Ag2Cu4Pd3Sn3 (P3m1)

This crystal was modelled from Ag2Cu4Ni3Sn3 (P3m1; itself made from Cu3Sn by substitution) by replacing Ni by Pd.

Structure relaxed by PBEsol in the program VASP. Relaxed separately: the machine-learned potential PET-OMat-S.

Computing times, on virtual CPUs of a shared Intel Xeon server
Method | k-points | One run
PBEsol (VASP) | 9×9×3 | 1.7 min on 4 CPUs
r2SCAN (VASP) | 9×9×3 | 5.7 min on 4 CPUs
PET-OMat-S | n/a | under 1 s on 1 CPU
One run is the wall time to compute the 12-atom cell from scratch, at fixed geometry with those k-points, plus any analysis of its bands, orbitals and charges, which differs between methods.

A machine-learned potential finds that this structure, once disturbed, distorts and gains at least 21 meV per atom. The density of states is a broadened average over interpolated bands, and can be 20% or more from the value at the Fermi level itself.

The crystal is trigonal (P3m1). Its primitive cell in extended XYZ format, in Å:
12
Lattice="4.4483 0 0 -2.2241 3.8523 0 0 0 10.8756" pbc="T T T"
Pd 2.224 1.284 4.386
Pd 0 2.568 6.46
Pd 0 2.568 0.899
Cu 0 2.568 9.05
Cu 0 0 8.267
Cu 2.224 1.284 1.798
Cu 0 0 2.703
Ag 2.224 1.284 9.93
Ag 0 0 5.444
Sn 0 0 0.091
Sn 2.224 1.284 7.189
Sn 0 2.568 3.6

Property | PBEsol | PET-OMat-S
Formation energy (eV/atom) | −0.172 | −0.156
Volume per atom (Å³) | 15.53 | 16.32
Density of states within 0.4 eV of E_F (states/eV per atom) | 0.32 | n/a

It has no band gap in PBEsol.

At 0 K, PET-OMat-S finds a vibration that is very soft or unstable.